Relaxed structures: Ag3PS3

In Ag3PS3, every Ag atom was replaced by Cu or Au. Each began in the structure of Ag3PS3, and the atoms and the lattice relaxed within its symmetry.

Ag3PS3 (R3c), unstable to distortion according to a learned potential, relaxed in r2SCAN (VASP):
{"group": "R3c", "cell": {"a": 10.442, "c": 9.403}, "sites": [["Ag", "18b", 0.0896, 0.3764, 0.3176], ["P", "6a", 0, 0, 0.3791], ["S", "18b", 0.0973, 0.2105, 0.9833]]}

Ag3PS3 (R3c), unstable to distortion according to a learned potential, relaxed in PBEsol (GPAW):
{"group": "R3c", "cell": {"a": 10.372, "c": 9.058}, "sites": [["Ag", "18b", 0.0787, 0.3757, 0.3218], ["P", "6a", 0, 0, 0.3694], ["S", "18b", 0.0956, 0.2117, 0.9824]]}

Cu3PS3 (R3c), relaxed in PBEsol (GPAW):
{"group": "R3c", "cell": {"a": 10.048, "c": 8.042}, "sites": [["Cu", "18b", 0.0351, 0.3534, 0.3218], ["P", "6a", 0, 0, 0.36], ["S", "18b", 0.1085, 0.222, 0.4855]]}

Au3PS3 (R3c), relaxed in r2SCAN (VASP):
{"group": "R3c", "cell": {"a": 10.712, "c": 9.158}, "sites": [["Au", "18b", 0.1159, 0.3712, 0.3129], ["P", "6a", 0, 0, 0.3749], ["S", "18b", 0.0847, 0.2038, 0.4894]]}

Au3PS3 (R3c), relaxed in PBEsol (GPAW):
{"group": "R3c", "cell": {"a": 10.486, "c": 9.036}, "sites": [["Au", "18b", 0.1199, 0.3811, 0.317], ["P", "6a", 0, 0, 0.3642], ["S", "18b", 0.0979, 0.2071, 0.4889]]}

Au3PS3 (R3c), held on the lattice of Ag3PS3, relaxed in r2SCAN (VASP):
{"group": "R3c", "cell": {"a": 10.448, "c": 9.393}, "sites": [["Au", "18b", 0.1163, 0.3764, 0.3148], ["P", "6a", 0, 0, 0.3749], ["S", "18b", 0.0903, 0.208, 0.4875]]}

Au3PS3 (R3c), held on the lattice of Ag3PS3, relaxed in PBEsol (GPAW):
{"group": "R3c", "cell": {"a": 10.37, "c": 9.059}, "sites": [["Au", "18b", 0.121, 0.3848, 0.3186], ["P", "6a", 0, 0, 0.362], ["S", "18b", 0.1017, 0.2085, 0.488]]}
